Relaxed structures: La2Pd2GeAs

In La2Pd2GeAs at 2 GPa, every Ge atom was replaced by Si or Sn. Each began in the structure of La2Pd2GeAs, and the atoms and the lattice relaxed at 2 GPa within its symmetry.

La2Pd2GeAs (P-6m2), at 2 GPa, relaxed in rVV10 (VASP):
{"group": "P-6m2", "cell": {"a": 4.432, "c": 8.138}, "sites": [["As", "1c", "1/3", "2/3", 0], ["Ge", "1b", 0, 0, 0.5], ["La", "2i", "2/3", "1/3", 0.2476], ["Pd", "1a", 0, 0, 0], ["Pd", "1d", "1/3", "2/3", 0.5]]}

La2Pd2GeAs (P-6m2), at 2 GPa, relaxed in r2SCAN+SOC (our DFT code):
{"group": "P-6m2", "cell": {"a": 4.35, "c": 8.182}, "sites": [["As", "1c", "1/3", "2/3", 0], ["Ge", "1b", 0, 0, 0.5], ["La", "2i", "2/3", "1/3", 0.248], ["Pd", "1a", 0, 0, 0], ["Pd", "1d", "1/3", "2/3", 0.5]]}

La2Pd2GeAs (P-6m2), at 2 GPa, relaxed in OFR2 (VASP):
{"group": "P-6m2", "cell": {"a": 4.324, "c": 8.062}, "sites": [["As", "1c", "1/3", "2/3", 0], ["Ge", "1b", 0, 0, 0.5], ["La", "2i", "2/3", "1/3", 0.2477], ["Pd", "1a", 0, 0, 0], ["Pd", "1d", "1/3", "2/3", 0.5]]}

La2Pd2GeAs (P-6m2), at 2 GPa, relaxed in vdW-DF-cx (SIESTA):
{"group": "P-6m2", "cell": {"a": 4.377, "c": 7.926}, "sites": [["As", "1c", "1/3", "2/3", 0], ["Ge", "1b", 0, 0, 0.5], ["La", "2i", "2/3", "1/3", 0.2478], ["Pd", "1a", 0, 0, 0], ["Pd", "1d", "1/3", "2/3", 0.5]]}

La2Pd2SiAs (P-6m2), at 2 GPa, relaxed in r2SCAN (our DFT code):
{"group": "P-6m2", "cell": {"a": 4.305, "c": 8.268}, "sites": [["As", "1c", "1/3", "2/3", 0], ["La", "2i", "2/3", "1/3", 0.2497], ["Pd", "1a", 0, 0, 0], ["Pd", "1d", "1/3", "2/3", 0.5], ["Si", "1b", 0, 0, 0.5]]}

La2Pd2SiAs (P-6m2), at 2 GPa, relaxed in PBEsol (our DFT code):
{"group": "P-6m2", "cell": {"a": 4.273, "c": 8.095}, "sites": [["As", "1c", "1/3", "2/3", 0], ["La", "2i", "2/3", "1/3", 0.2493], ["Pd", "1a", 0, 0, 0], ["Pd", "1d", "1/3", "2/3", 0.5], ["Si", "1b", 0, 0, 0.5]]}

La2Pd2SiAs (P-6m2), at 2 GPa, relaxed in rVV10 (VASP):
{"group": "P-6m2", "cell": {"a": 4.368, "c": 8.25}, "sites": [["As", "1c", "1/3", "2/3", 0], ["La", "2i", "2/3", "1/3", 0.2512], ["Pd", "1a", 0, 0, 0], ["Pd", "1d", "1/3", "2/3", 0.5], ["Si", "1b", 0, 0, 0.5]]}

La2Pd2SiAs (P-6m2), at 2 GPa, relaxed in HSE06 (our DFT code):
{"group": "P-6m2", "cell": {"a": 4.299, "c": 8.245}, "sites": [["As", "1c", "1/3", "2/3", 0], ["La", "2i", "2/3", "1/3", 0.2489], ["Pd", "1a", 0, 0, 0], ["Pd", "1d", "1/3", "2/3", 0.5], ["Si", "1b", 0, 0, 0.5]]}

La2Pd2SnAs (P-6m2), at 2 GPa, relaxed in r2SCAN (our DFT code):
{"group": "P-6m2", "cell": {"a": 4.476, "c": 8.233}, "sites": [["As", "1c", "1/3", "2/3", 0], ["La", "2i", "2/3", "1/3", 0.2348], ["Pd", "1a", 0, 0, 0], ["Pd", "1d", "1/3", "2/3", 0.5], ["Sn", "1b", 0, 0, 0.5]]}

La2Pd2SnAs (P-6m2), at 2 GPa, relaxed in PBEsol (our DFT code):
{"group": "P-6m2", "cell": {"a": 4.458, "c": 7.959}, "sites": [["As", "1c", "1/3", "2/3", 0], ["La", "2i", "2/3", "1/3", 0.2364], ["Pd", "1a", 0, 0, 0], ["Pd", "1d", "1/3", "2/3", 0.5], ["Sn", "1b", 0, 0, 0.5]]}

La2Pd2SnAs (P-6m2), at 2 GPa, relaxed in rVV10 (VASP):
{"group": "P-6m2", "cell": {"a": 4.559, "c": 8.139}, "sites": [["As", "1c", "1/3", "2/3", 0], ["La", "2i", "2/3", "1/3", 0.2367], ["Pd", "1a", 0, 0, 0], ["Pd", "1d", "1/3", "2/3", 0.5], ["Sn", "1b", 0, 0, 0.5]]}

La2Pd2SnAs (P-6m2), at 2 GPa, relaxed in r2SCAN+SOC (our DFT code):
{"group": "P-6m2", "cell": {"a": 4.478, "c": 8.22}, "sites": [["As", "1c", "1/3", "2/3", 0], ["La", "2i", "2/3", "1/3", 0.2351], ["Pd", "1a", 0, 0, 0], ["Pd", "1d", "1/3", "2/3", 0.5], ["Sn", "1b", 0, 0, 0.5]]}

La2Pd2SnAs (P-6m2), at 2 GPa, relaxed in OFR2 (VASP):
{"group": "P-6m2", "cell": {"a": 4.452, "c": 8.087}, "sites": [["As", "1c", "1/3", "2/3", 0], ["La", "2i", "2/3", "1/3", 0.2355], ["Pd", "1a", 0, 0, 0], ["Pd", "1d", "1/3", "2/3", 0.5], ["Sn", "1b", 0, 0, 0.5]]}

La2Pd2SnAs (P-6m2), at 2 GPa, relaxed in HSE06 (our DFT code):
{"group": "P-6m2", "cell": {"a": 4.475, "c": 8.188}, "sites": [["As", "1c", "1/3", "2/3", 0], ["La", "2i", "2/3", "1/3", 0.2343], ["Pd", "1a", 0, 0, 0], ["Pd", "1d", "1/3", "2/3", 0.5], ["Sn", "1b", 0, 0, 0.5]]}

La2Pd2SnAs (P-6m2), at 2 GPa, relaxed in vdW-DF-cx (SIESTA):
{"group": "P-6m2", "cell": {"a": 4.508, "c": 7.899}, "sites": [["As", "1c", "1/3", "2/3", 0], ["La", "2i", "2/3", "1/3", 0.2385], ["Pd", "1a", 0, 0, 0], ["Pd", "1d", "1/3", "2/3", 0.5], ["Sn", "1b", 0, 0, 0.5]]}
